Relaxed structures: Sn2BiNbO6

Sheets with different numbers of (0001) layers were taken from layered Sn2BiNbO6, stacked as in the bulk. Indices refer to the conventional cell of the ordered crystal (R3). Each sheet stands free in vacuum, and its atoms and in-plane lattice relaxed.

A sheet of Sn2BiNbO6 (R3), 1 layer, relaxed in r2SCAN+rVV10 (VASP):
10
Lattice="5.5393 0 0 -2.7696 4.7972 0 0 0 17.4059" pbc="T T F"
Sn 0 0 6.505
O 3.701 0.229 7.59
O 1.118 1.478 7.59
O 3.49 3.09 7.59
Nb 2.77 1.599 8.715
Bi 0 3.198 8.715
O 1.839 0.229 9.84
O 4.422 1.478 9.84
O 2.049 3.09 9.84
Sn 0 0 10.925

A sheet of Sn2BiNbO6 (R3), 1 layer, relaxed in rev-vdW-DF2 (VASP):
10
Lattice="5.5855 0 0 -2.7928 4.8372 0 0 0 17.4059" pbc="T T F"
Sn 0 0 6.505
O 3.715 0.23 7.584
O 1.135 1.504 7.584
O 3.528 3.102 7.584
Nb 2.793 1.612 8.715
Bi 0 3.225 8.715
O 1.87 0.23 9.846
O 4.451 1.504 9.846
O 2.057 3.102 9.846
Sn 0 0 10.926

A sheet of Sn2BiNbO6 (R3), 2 layers, relaxed in r2SCAN+rVV10 (VASP):
20
Lattice="5.5415 0 0 -2.7707 4.7991 0 0 0 23.9408" pbc="T T F"
Sn 0 0 6.44
O 3.696 0.222 7.519
O 1.115 1.488 7.519
O 3.501 3.089 7.519
Nb 2.771 1.6 8.631
Bi 0 3.199 8.673
O 1.832 0.235 9.766
O 4.422 1.469 9.766
O 2.058 3.095 9.766
Sn 0 0 10.861
Sn 2.771 1.6 13.107
O 0.947 1.855 14.203
O -1.638 3.051 14.203
O 0.691 4.692 14.203
Bi 0 0 15.264
Nb 0 3.199 15.347
O -0.914 1.805 16.449
O 1.665 3.105 16.449
O -0.75 4.688 16.449
Sn 2.771 1.6 17.52

A sheet of Sn2BiNbO6 (R3), 2 layers, relaxed in rev-vdW-DF2 (VASP):
20
Lattice="5.5922 0 0 -2.7961 4.843 0 0 0 23.9408" pbc="T T F"
Sn 0 0 6.445
O 3.719 0.229 7.521
O 1.135 1.508 7.521
O 3.535 3.106 7.521
Nb 2.796 1.614 8.635
Bi 0 3.229 8.677
O 1.876 0.232 9.782
O 4.453 1.509 9.782
O 2.059 3.102 9.782
Sn 0 0 10.865
Sn 2.796 1.614 13.107
O 0.916 1.847 14.181
O -1.654 3.126 14.181
O 0.739 4.713 14.181
Bi 0 0 15.304
Nb 0 3.229 15.32
O -0.926 1.844 16.442
O 1.662 3.12 16.442
O -0.737 4.723 16.442
Sn 2.796 1.614 17.521
